Crystal record: CsRbO2 (Imm2)

The starting structure is that of RbO (Immm), with half of the Rb replaced by Cs in one ordered arrangement.

Method
PBEsol: plane-wave DFT (Quantum ESPRESSO), gave the structure
HSE06@PBE: hybrid DFT (GPAW), at the PBEsol geometry
SevenNet-0: machine-learned potential, relaxed for itself
MS2: meta-GGA DFT (GPAW), at the PBEsol geometry

Computing times, on virtual CPUs of a shared server
Method | k-points | One run
PBEsol (Quantum ESPRESSO) | 9×9×9 | not given
MS2 (GPAW) | 9×9×9 | 14 min on 6 CPUs
HSE06@PBE (GPAW) | 5×5×5 | 16 min on 2 CPUs
SevenNet-0 | n/a | under 1 s on 1 CPU
One run is the wall time to compute the 4-atom cell from scratch, at fixed geometry with those k-points, plus any analysis of its bands, orbitals and charges, which differs between methods.

The HSE06@PBE k-mesh misses a band edge, which was reached by a step of 0.10 eV along the PBEsol bands.

Structure
{"space_group": "Imm2 (No. 44)", "abc_angstrom": [4.201, 6.191, 7.219], "angles": [90, 90, 90], "sites": [["O", "4d", 0, 0.3791, 0.0066], ["Rb", "2a", 0, 0, 0.7378], ["Cs", "2a", 0, 0, 0.2489]]}

Cs has 6 O at 2.90 to 2.93 Å; Rb has 6 O at 2.79 to 3.05 Å.

Properties
Band gap (eV): PBEsol gives 1.76, HSE06@PBE gives 3.48, MS2 gives 2.33
Formation energy (eV/atom): PBEsol gives −1.092, SevenNet-0 gives −1.029
Volume per atom (Å³): PBEsol gives 23.47, SevenNet-0 gives 25.90
Harmonic-mean electron mass (m_e): MS2 gives 0.621
Harmonic-mean hole mass (m_e): MS2 gives 1.92
Highest TO phonon at Γ (cm⁻¹): SevenNet-0 gives 891

In PBEsol the gap is indirect; the valence edge is mainly O p.

Stability
At 0 K, PBEsol in the program VASP finds no imaginary vibration at the zone centre, though local-orbital PBE in the program SIESTA finds almost no stiffness against one strain.